Relaxed structures: Ag2ZnSnS4

In Ag2ZnSnS4, one Sn atom in 4 was replaced by Mg, W or Pt. All runs used one cell of 32 atoms, in which the atoms and the lattice relaxed.

Mg substituting for Sn in Ag2ZnSnS4 (I-42m), 1 in 4, spin-polarized, relaxed in r2SCAN:
{"group": "I-4m2", "cell": {"a": 7.74, "c": 24.226}, "sites": [["Ag", "16j", 0.2422, 0.2448, 0.3723], ["Mg", "2c", 0, 0.5, 0.25], ["S", "8i", 0, 0.2433, 0.307], ["S", "8i", 0, 0.2435, 0.8082], ["S", "8i", 0, 0.2531, 0.0594], ["S", "8i", 0, 0.2589, 0.5564], ["Sn", "2a", 0, 0, 0], ["Sn", "2b", 0, 0, 0.5], ["Sn", "2d", 0, 0.5, 0.75], ["Zn", "4e", 0, 0, 0.2539], ["Zn", "4f", 0, 0.5, 0.0027]]}

Mg substituting for Sn in Ag2ZnSnS4 (I-42m), 1 in 4, spin-polarized, relaxed in PBEsol:
{"group": "I-4m2", "cell": {"a": 7.715, "c": 23.692}, "sites": [["Ag", "16j", 0.2441, 0.2453, 0.3727], ["Mg", "2c", 0, 0.5, 0.25], ["S", "8i", 0, 0.2413, 0.8094], ["S", "8i", 0, 0.2426, 0.3083], ["S", "8i", 0, 0.2548, 0.061], ["S", "8i", 0, 0.2608, 0.5578], ["Sn", "2a", 0, 0, 0], ["Sn", "2b", 0, 0, 0.5], ["Sn", "2d", 0, 0.5, 0.75], ["Zn", "4e", 0, 0, 0.254], ["Zn", "4f", 0, 0.5, 0.0028]]}

W substituting for Sn in Ag2ZnSnS4 (I-42m), 1 in 4, spin-polarized, relaxed in r2SCAN:
{"group": "I-4m2", "cell": {"a": 7.75, "c": 24.189}, "sites": [["Ag", "16j", 0.242, 0.2507, 0.3737], ["S", "8i", 0, 0.2451, 0.8084], ["S", "8i", 0, 0.2541, 0.3031], ["S", "8i", 0, 0.2543, 0.5585], ["S", "8i", 0, 0.2577, 0.0573], ["Sn", "2a", 0, 0, 0], ["Sn", "2b", 0, 0, 0.5], ["Sn", "2d", 0, 0.5, 0.75], ["W", "2c", 0, 0.5, 0.25], ["Zn", "4e", 0, 0, 0.2485], ["Zn", "4f", 0, 0.5, 0.5011]]}

W substituting for Sn in Ag2ZnSnS4 (I-42m), 1 in 4, spin-polarized, relaxed in PBEsol (doubtful):
{"group": "I-4m2", "cell": {"a": 7.739, "c": 23.53}, "sites": [["Ag", "16j", 0.2418, 0.2529, 0.3735], ["S", "8i", 0, 0.243, 0.8102], ["S", "8i", 0, 0.2551, 0.5611], ["S", "8i", 0, 0.2564, 0.3035], ["S", "8i", 0, 0.2623, 0.0584], ["Sn", "2a", 0, 0, 0], ["Sn", "2b", 0, 0, 0.5], ["Sn", "2d", 0, 0.5, 0.75], ["W", "2c", 0, 0.5, 0.25], ["Zn", "4e", 0, 0, 0.2485], ["Zn", "4f", 0, 0.5, 0.5025]]}

Pt substituting for Sn in Ag2ZnSnS4 (I-42m), 1 in 4, spin-polarized, relaxed in r2SCAN:
{"group": "I-4m2", "cell": {"a": 7.808, "c": 23.495}, "sites": [["Ag", "16j", 0.2161, 0.2471, 0.3705], ["Pt", "2c", 0, 0.5, 0.25], ["S", "8i", 0, 0.2376, 0.2944], ["S", "8i", 0, 0.2536, 0.559], ["S", "8i", 0, 0.2553, 0.8146], ["S", "8i", 0, 0.257, 0.0593], ["Sn", "2a", 0, 0, 0], ["Sn", "2b", 0, 0, 0.5], ["Sn", "2d", 0, 0.5, 0.75], ["Zn", "4e", 0, 0, 0.238], ["Zn", "4f", 0, 0.5, 0.5005]]}

Pt substituting for Sn in Ag2ZnSnS4 (I-42m), 1 in 4, spin-polarized, relaxed in PBEsol:
{"group": "I-4m2", "cell": {"a": 7.783, "c": 22.984}, "sites": [["Ag", "16j", 0.2226, 0.2474, 0.3709], ["Pt", "2c", 0, 0.5, 0.25], ["S", "8i", 0, 0.2404, 0.2969], ["S", "8i", 0, 0.251, 0.8148], ["S", "8i", 0, 0.2553, 0.5605], ["S", "8i", 0, 0.2589, 0.0608], ["Sn", "2a", 0, 0, 0], ["Sn", "2b", 0, 0, 0.5], ["Sn", "2d", 0, 0.5, 0.75], ["Zn", "4e", 0, 0, 0.2411], ["Zn", "4f", 0, 0.5, 0.5004]]}
